TiW3Al2C2 (P-3m1)

TiW3Al2C2 was modelled from TiW3Al2C2 (P3m1; itself made from TiCr3Al2C2 by substitution) by rearranging the Ti and W atoms into a pattern of space group P-3m1.

Structure relaxed by PBEsol in the program GPAW. Relaxed separately: the machine-learned potential MACE-MPA-0.

Computing times, on virtual CPUs of a shared Intel Xeon (Granite Rapids) server
Method | k-points | One run
PBEsol (GPAW) | 12×12×1 | 1.8 min on 8 CPUs
MACE-MPA-0 | n/a | under 1 s on 1 CPU
One run is the wall time to compute the 16-atom cell from scratch, at fixed geometry with those k-points, plus any analysis of its bands, orbitals and charges, which differs between methods.

The density of states is a broadened average over interpolated bands, and can be 20% or more from the value at the Fermi level itself. The formation energy's elemental references include diamond-cubic C.

data_TiW3Al2C2
_symmetry_space_group_name_H-M 'P-3m1'
_symmetry_Int_Tables_number 164
_cell_length_a 2.992
_cell_length_b 2.992
_cell_length_c 27.076
_cell_angle_alpha 90
_cell_angle_beta 90
_cell_angle_gamma 120
loop_
_atom_site_label
_atom_site_fract_x
_atom_site_fract_y
_atom_site_fract_z
C1 0 0 0.25
C2 0 0 0
C3 0 0 0.5
Al1 0.3333 0.6667 0.1249
Al2 0.6667 0.3333 0.3753
Ti1 0.3333 0.6667 0.2927
W1 0.6667 0.3333 0.2054
W2 0.6667 0.3333 0.0452
W3 0.3333 0.6667 0.4549

At 0 K, PBEsol in our DFT code finds no imaginary vibration at the zone centre.

Formation energy (eV/atom): PBEsol gives −0.278, MACE-MPA-0 gives −0.251
Volume per atom (Å³): PBEsol gives 13.12, MACE-MPA-0 gives 13.29
Bulk modulus (GPa): MACE-MPA-0 gives 213
Density of states within 0.4 eV of E_F (states/eV per atom): PBEsol gives 0.46
Shear modulus (GPa): MACE-MPA-0 gives 109

It has no band gap in PBEsol, and the states at the Fermi level are mainly W d.